Relaxed structures: TiWO4

In TiWO4, every W atom was replaced by Zr, Nb or Ru. Each began in the structure of TiWO4, and the atoms and the lattice relaxed within its symmetry.

TiZrO4 (C2/m), relaxed in r2SCAN (VASP):
{"group": "C2/m", "cell": {"a": 12.698, "b": 3.864, "c": 6.816, "beta": 106.5}, "sites": [["O", "4i", 0.0553, 0, 0.8695], ["O", "4i", 0.131, 0.5, 0.1938], ["O", "4i", 0.134, 0, 0.4795], ["O", "4i", 0.2446, 0.5, 0.8541], ["Ti", "4i", 0.0963, 0, 0.2003], ["Zr", "4i", 0.1958, 0, 0.7756]]}

TiNbO4 (C2/m), relaxed in PBEsol (Quantum ESPRESSO):
{"group": "C2/m", "cell": {"a": 12.174, "b": 3.89, "c": 6.654, "beta": 106.5}, "sites": [["Nb", "4i", 0.202, 0, 0.7749], ["O", "4i", 0.0604, 0, 0.8607], ["O", "4i", 0.1247, 0.5, 0.1749], ["O", "4i", 0.1441, 0, 0.4921], ["O", "4i", 0.234, 0.5, 0.8479], ["Ti", "4i", 0.1003, 0, 0.1913]]}

TiRuO4 (C2/m), spin-polarized, relaxed in PBEsol (Quantum ESPRESSO):
{"group": "C2/m", "cell": {"a": 12.278, "b": 3.862, "c": 6.446, "beta": 107.61}, "sites": [["O", "4i", 0.0571, 0, 0.8656], ["O", "4i", 0.136, 0.5, 0.1994], ["O", "4i", 0.1406, 0, 0.5066], ["O", "4i", 0.2362, 0.5, 0.8529], ["Ru", "4i", 0.2046, 0, 0.8062], ["Ti", "4i", 0.0984, 0, 0.2151]]}

TiZrO4 (C2/m), held on the lattice of TiWO4, relaxed in r2SCAN (VASP):
{"group": "C2/m", "cell": {"a": 12.436, "b": 3.947, "c": 6.407, "beta": 109.62}, "sites": [["O", "4i", 0.0559, 0, 0.8758], ["O", "4i", 0.1093, 0, 0.48], ["O", "4i", 0.1343, 0.5, 0.2069], ["O", "4i", 0.2393, 0.5, 0.8405], ["Ti", "4i", 0.1015, 0, 0.1995], ["Zr", "4i", 0.1955, 0, 0.7819]]}

TiZrO4 (C2/m), held on the lattice of TiWO4, relaxed in PBEsol (Quantum ESPRESSO):
{"group": "C2/m", "cell": {"a": 12.339, "b": 3.944, "c": 6.347, "beta": 109.55}, "sites": [["O", "4i", 0.0563, 0, 0.8765], ["O", "4i", 0.1056, 0, 0.4809], ["O", "4i", 0.134, 0.5, 0.2106], ["O", "4i", 0.2387, 0.5, 0.8396], ["Ti", "4i", 0.102, 0, 0.201], ["Zr", "4i", 0.1964, 0, 0.7822]]}
